Relaxed structures: HfZrSnSe6

In a sheet of HfZrSnSe6, a fraction x of the Se atoms was replaced by S. Every composition used one cell of 9 atoms with 6 of these sites, and the atoms and the in-plane lattice relaxed.

A sheet of HfZrSnSe5S, relaxed in PBEsol (GPAW):
9
Lattice="9.9609 0.0005 0 -0.6978 3.6622 0 0 0 16.3829" pbc="T T F"
Se 2.204 0.42 6.505
Se 8.427 1.606 6.662
Se 5.115 2.872 6.718
Hf 2.919 2.454 8.034
Sn 0.019 0.004 8.119
Zr 6.372 1.214 8.482
Se 0.758 2.042 9.68
S 7.122 3.255 9.726
Se 4.117 0.784 9.759

A sheet of HfZrSnSe2S4, relaxed in PBEsol (GPAW):
9
Lattice="9.7781 0.0007 0 -0.6849 3.5946 0 0 0 16.2941" pbc="T T F"
S 2.099 0.4 6.605
Se 5.029 2.821 6.568
S 8.344 1.59 6.779
Hf 2.85 2.406 7.93
Sn -0.001 0 8.152
Zr 6.251 1.191 8.358
S 4.068 0.775 9.489
Se 0.784 2.012 9.7
S 6.948 3.187 9.704

A sheet of HfZrSnSeS5, relaxed in PBEsol (GPAW):
9
Lattice="9.7059 -0.0006 0 -0.6804 3.5705 0 0 0 16.2645" pbc="T T F"
S 2.109 0.402 6.585
Se 4.976 2.798 6.591
S 8.267 1.575 6.748
Hf 2.795 2.383 7.983
Sn 0.017 0.003 8.105
Zr 6.205 1.182 8.374
S 4.032 0.768 9.534
S 0.748 1.993 9.53
S 6.953 3.175 9.702

A sheet of HfZrSnS6, relaxed in PBEsol (GPAW):
9
Lattice="9.6499 -0.0021 0 -0.677 3.5529 0 0 0 16.2348" pbc="T T F"
S 2.099 0.4 6.535
S 8.212 1.565 6.706
S 4.947 2.784 6.738
Hf 2.803 2.375 7.926
Sn 0.008 0.001 8.084
Zr 6.16 1.174 8.336
S 3.994 0.761 9.511
S 0.754 1.985 9.492
S 6.915 3.159 9.692
